Computed properties of CsMgAuSe2 (P2/c)

CsMgAuSe2 was built from KMgAuSe2 (P2/c) by replacing K by Cs.

Method
r2SCAN: meta-GGA DFT (our DFT code), gave the structure
HSE06: hybrid DFT (our DFT code), at the r2SCAN geometry
PBEsol: plane-wave DFT (our DFT code), relaxed for itself

Computing times, on virtual CPUs of a shared AMD EPYC server
Method | k-points | One run
r2SCAN (our DFT code) | 4×5×4 | 71 s on 1 CPU
PBEsol (our DFT code) | 4×5×4 | 50 s on 1 CPU
r2SCAN+D3(BJ)+SOC (our DFT code) | 4×5×4 | 45 s on 4 CPUs
TASK (VASP) | 4×5×4 | not given
DD-RSH-CAM (VASP) | 2×3×2 | not given
HSE06 (our DFT code) | 2×3×2 | 51 s on 1 CPU
One run is the wall time to compute the 10-atom cell from scratch, at fixed geometry with those k-points, plus any analysis of its bands, orbitals and charges, which differs between methods. One run of DD-RSH-CAM (VASP) leaves out the run for its permittivity.

The cell's proportions changed by 27% as it relaxed. To within 0.02 Å, the relaxed crystal has the higher symmetry Cmme. In a test of crystals so near a higher symmetry, about one in twenty had stopped over 1 meV per atom short of its minimum.

Structure
The crystal is monoclinic (P2/c). Its primitive cell in fractional coordinates:
a, b, c = 8.01, 6.284, 6.588 Å; α, β, γ = 90°, 114.27°, 90°
Mg 0.5 0 0.25
Mg 0.5 0 0.75
Cs 0 0.2815 0.25
Cs 0 0.7185 0.75
Se 0.2845 0.2026 0.8923
Se 0.7155 0.7974 0.1077
Se 0.7155 0.2026 0.6077
Se 0.2845 0.7974 0.3923
Au 0.5 0.5 0
Au 0.5 0.5 0.5

Mg has 4 Se at 2.61 Å.

Properties
Property | r2SCAN | HSE06 | PBEsol
Band gap (eV) | 2.63 | 3.10 | 2.03
Formation energy (eV/atom) | −1.149 | n/a | −0.954
Volume per atom (Å³) | 30.23 | n/a | 28.82
Mean static permittivity | 8.9 | n/a | 10.3
Bulk modulus (GPa) | n/a | n/a | 22
Harmonic-mean electron mass (m_e) | 0.419 | n/a | 0.369

In r2SCAN the gap is direct; the valence edge is mainly Au d and Au s. The hybrid DD-RSH-CAM in the program VASP disagrees on the band gap, giving 4.00 eV.

Stability
At 0 K, r2SCAN finds no imaginary vibration at the zone centre.